Relaxed structures: NaLiFe2P2

Biaxial strain was applied to NaLiFe2P2 in the (001) plane. Positive strain is tensile. The atoms and the rest of the lattice relaxed, so that the only stress is the imposed one.

NaLiFe2P2 (P4mm), -1% biaxial strain in the (001) plane, relaxed in PBEsol (VASP):
{"group": "P4mm", "cell": {"a": 3.665, "c": 6.519}, "sites": [["Fe", "2c", 0, 0.5, 0.0119], ["Li", "1b", 0.5, 0.5, 0.3151], ["Na", "1a", 0, 0, 0.6372], ["P", "1a", 0, 0, 0.1945], ["P", "1b", 0.5, 0.5, 0.8295]]}

NaLiFe2P2 (P4mm), -0.5% biaxial strain in the (001) plane, relaxed in PBEsol (VASP):
{"group": "P4mm", "cell": {"a": 3.683, "c": 6.484}, "sites": [["Fe", "2c", 0, 0.5, 0.0117], ["Li", "1b", 0.5, 0.5, 0.3156], ["Na", "1a", 0, 0, 0.6377], ["P", "1a", 0, 0, 0.1935], ["P", "1b", 0.5, 0.5, 0.8298]]}

NaLiFe2P2 (P4mm), +0.5% biaxial strain in the (001) plane, relaxed in PBEsol (VASP):
{"group": "P4mm", "cell": {"a": 3.72, "c": 6.413}, "sites": [["Fe", "2c", 0, 0.5, 0.0113], ["Li", "1b", 0.5, 0.5, 0.3166], ["Na", "1a", 0, 0, 0.6388], ["P", "1a", 0, 0, 0.1915], ["P", "1b", 0.5, 0.5, 0.8304]]}

NaLiFe2P2 (P4mm), +1% biaxial strain in the (001) plane, relaxed in PBEsol (VASP):
{"group": "P4mm", "cell": {"a": 3.739, "c": 6.378}, "sites": [["Fe", "2c", 0, 0.5, 0.0112], ["Li", "1b", 0.5, 0.5, 0.3171], ["Na", "1a", 0, 0, 0.6394], ["P", "1a", 0, 0, 0.1905], ["P", "1b", 0.5, 0.5, 0.8307]]}

NaLiFe2P2 (P4mm), +1% biaxial strain in the (001) plane, other dimensions held, relaxed in PBEsol (VASP):
{"group": "P4mm", "cell": {"a": 3.739, "c": 6.448}, "sites": [["Fe", "2c", 0, 0.5, 0.0117], ["Li", "1b", 0.5, 0.5, 0.3135], ["Na", "1a", 0, 0, 0.6398], ["P", "1a", 0, 0, 0.1899], ["P", "1b", 0.5, 0.5, 0.8334]]}
